Crystal record: WVSTe3 (P3m1)

This crystal was derived from WMoSTe3 (P3m1; itself made from MoTe2 by substitution) by replacing Mo by V.

rVV10: plane-wave DFT, gave the structure

Computing times, on virtual CPUs of a shared Intel Xeon (Granite Rapids) server
Method | k-points | One run
rVV10 | 13×13×3 | 3.6 min on 2 CPUs
One run is the wall time to compute the 6-atom cell from scratch, at fixed geometry with those k-points, plus any analysis of its bands, orbitals and charges, which differs between methods.

The density of states is a broadened average over interpolated bands, and can be 20% or more from the value at the Fermi level itself. The orbitals' densities at the program's own Fermi level add up to more than the rVV10 density of states. Two such values in three are over 10% too low, and some by half. The formation energy's elemental references include the S8 molecule. Bulk WVSTe3 was computed with parallel spins. At its relaxed geometry under rVV10, the lower of two antiparallel starts ends within 15 meV per magnetic atom, so the true order is left open. The geometry comes from the rVV10 functional, which tends to make lattice constants too large, by up to about 3%.

{"space_group": "P3m1 (No. 156)", "abc_angstrom": [3.507, 3.507, 13.669], "angles": [90, 90, 120], "sites": [["S", "1b", 0.3333, 0.6667, 0.6256], ["V", "1b", 0.3333, 0.6667, 0.2577], ["Te", "1c", 0.6667, 0.3333, 0.126], ["Te", "1c", 0.6667, 0.3333, 0.3892], ["Te", "1b", 0.3333, 0.6667, 0.8701], ["W", "1c", 0.6667, 0.3333, 0.7315]]}

Property | rVV10
Formation energy (eV/atom) | −0.272
Spin moment per atom (μB) | 0.15
Volume per atom (Å³) | 24.27
Density of states at E_F (states/eV per atom) | 0.19

It has no band gap in rVV10, and the states at the Fermi level are mainly V d.